Relaxed structures: LiAuP2

Superlattices of LiAuP2 and LiAgP2 were built with (001) interfaces. Each has n planes of Au and then n of Ag, and n was varied. Indices refer to the conventional cell of the ordered crystal (Cc). Each stands free: its atoms and lattice relaxed, so the two kinds of layer share one in-plane lattice. The two pure crystals are given unstrained, in the same structure.

Li2AgAuP4 (P1), 2 + 2 superlattice, relaxed in PBEsol (VASP):
16
Lattice="1.9935 -5.2954 -0.0074 -5.6537 -0.1493 -0.0056 -0.4314 -0.6443 -9.0442" pbc="T T T"
Li 0.097 -4.851 -8.951
P -3.515 -3.51 -8.47
P -2.423 -5.425 -8.342
Ag -2.263 -1.885 -7.19
Li 0.384 -2.796 -6.656
P -2.687 -5.783 -6.207
P 0.781 -5.302 -6.077
Ag -1.688 -3.992 -4.926
Li -3.539 -1.902 -4.323
P -1.452 -0.372 -3.932
P -0.368 -2.293 -3.809
Au -3.822 -4.253 -2.715
Li -1.305 -5.2 -2.087
P -0.644 -2.693 -1.68
P -2.83 -2.44 -1.551
Au -5.321 -1.093 -0.416
